Relaxed structures: Hf4Co7Ge6

Biaxial strain was applied to Hf4Co7Ge6 in the (110) plane. Positive strain is tensile. Indices refer to the conventional cell of the ordered crystal (Im-3m). The atoms and the rest of the lattice relaxed, so that the only stress is the imposed one.

Hf4Co7Ge6 (Im-3m), -1.5% biaxial strain in the (110) plane, relaxed in PBE (Quantum ESPRESSO) (doubtful):
{"group": "Fmmm", "cell": {"a": 7.72, "b": 10.918, "c": 11.195}, "sites": [["Co", "4a", 0, 0, 0], ["Co", "8f", 0.25, 0.25, 0.25], ["Co", "16m", 0, 0.1247, 0.3747], ["Ge", "8g", 0.1832, 0, 0.5], ["Ge", "16m", 0, 0.1587, 0.1586], ["Hf", "8d", 0.25, 0, 0.25], ["Hf", "8e", 0.25, 0.25, 0]]}

Hf4Co7Ge6 (Im-3m), -0.75% biaxial strain in the (110) plane, relaxed in PBE (Quantum ESPRESSO) (doubtful):
{"group": "Fmmm", "cell": {"a": 7.779, "b": 11.001, "c": 11.132}, "sites": [["Co", "4a", 0, 0, 0], ["Co", "8f", 0.25, 0.25, 0.25], ["Co", "16m", 0, 0.1249, 0.3749], ["Ge", "8g", 0.1827, 0, 0.5], ["Ge", "16m", 0, 0.1588, 0.1587], ["Hf", "8d", 0.25, 0, 0.25], ["Hf", "8e", 0.25, 0.25, 0]]}

Hf4Co7Ge6 (Im-3m), +0.75% biaxial strain in the (110) plane, relaxed in PBE (Quantum ESPRESSO) (doubtful):
{"group": "Fmmm", "cell": {"a": 7.897, "b": 11.033, "c": 11.168}, "sites": [["Co", "4a", 0, 0, 0], ["Co", "8f", 0.25, 0.25, 0.25], ["Co", "16m", 0, 0.1249, 0.3749], ["Ge", "8g", 0.1816, 0, 0.5], ["Ge", "16m", 0, 0.159, 0.159], ["Hf", "8d", 0.25, 0, 0.25], ["Hf", "8e", 0.25, 0.25, 0]]}

Hf4Co7Ge6 (Im-3m), +1.5% biaxial strain in the (110) plane, relaxed in PBE (Quantum ESPRESSO) (doubtful):
{"group": "Fmmm", "cell": {"a": 7.955, "b": 10.984, "c": 11.251}, "sites": [["Co", "4a", 0, 0, 0], ["Co", "8f", 0.25, 0.25, 0.25], ["Co", "16m", 0, 0.1248, 0.3747], ["Ge", "8g", 0.1808, 0, 0.5], ["Ge", "16m", 0, 0.159, 0.159], ["Hf", "8d", 0.25, 0, 0.25], ["Hf", "8e", 0.25, 0.25, 0]]}

Hf4Co7Ge6 (Im-3m), +1.5% biaxial strain in the (110) plane, other dimensions held, relaxed in PBE (Quantum ESPRESSO) (doubtful):
{"group": "Fmmm", "cell": {"a": 7.955, "b": 11.084, "c": 11.251}, "sites": [["Co", "4a", 0, 0, 0], ["Co", "8f", 0.25, 0.25, 0.25], ["Co", "16m", 0, 0.1249, 0.3748], ["Ge", "8g", 0.1808, 0, 0.5], ["Ge", "16m", 0, 0.1593, 0.1593], ["Hf", "8d", 0.25, 0, 0.25], ["Hf", "8e", 0.25, 0.25, 0]]}
